Relaxed structures: ScP

One point defect at a time was put into ScP: P vacancy; Sc interstitial; O interstitial. The perfect cell has 32 atoms. Its lattice was held, and the atoms relaxed.

A neutral P vacancy in ScP (Fm-3m), 32-atom cell, relaxed in PBEsol (Quantum ESPRESSO):
{"group": "Im-3m", "cell": {"a": 10.493}, "sites": [["P", "6b", 0, 0, 0.5], ["P", "24h", 0, 0.2486, 0.2486], ["Sc", "8c", 0.25, 0.25, 0.25], ["Sc", "12d", 0, 0.25, 0.5], ["Sc", "12e", 0, 0, 0.2565]]}

A neutral Sc interstitial in ScP (Fm-3m), 32-atom cell, relaxed in PBEsol (Quantum ESPRESSO):
{"group": "I-43m", "cell": {"a": 10.493}, "sites": [["P", "8c", 0.129, 0.129, 0.129], ["P", "24g", 0.1186, 0.3731, 0.3731], ["Sc", "2a", 0, 0, 0], ["Sc", "8c", 0.1454, 0.1454, 0.8546], ["Sc", "24g", 0.1226, 0.1226, 0.3752]]}

A neutral O interstitial in ScP (Fm-3m), 32-atom cell, relaxed in PBEsol (Quantum ESPRESSO):
{"group": "R3m", "cell": {"a": 14.839, "c": 9.087}, "sites": [["O", "3a", 0, 0, 0.1367], ["P", "3a", 0, 0, 0.9507], ["P", "9b", 0.0054, 0.5027, 0.996], ["P", "9b", 0.0839, 0.1678, 0.6629], ["P", "9b", 0.1711, 0.0855, 0.3373], ["P", "18c", 0, 0.2487, 0.9976], ["Sc", "3a", 0, 0, 0.5012], ["Sc", "9b", 0.0815, 0.1629, 0.1634], ["Sc", "9b", 0.167, 0.3339, 0.8315], ["Sc", "9b", 0.1758, 0.0879, 0.8208], ["Sc", "18c", 0.0826, 0.4151, 0.165]]}
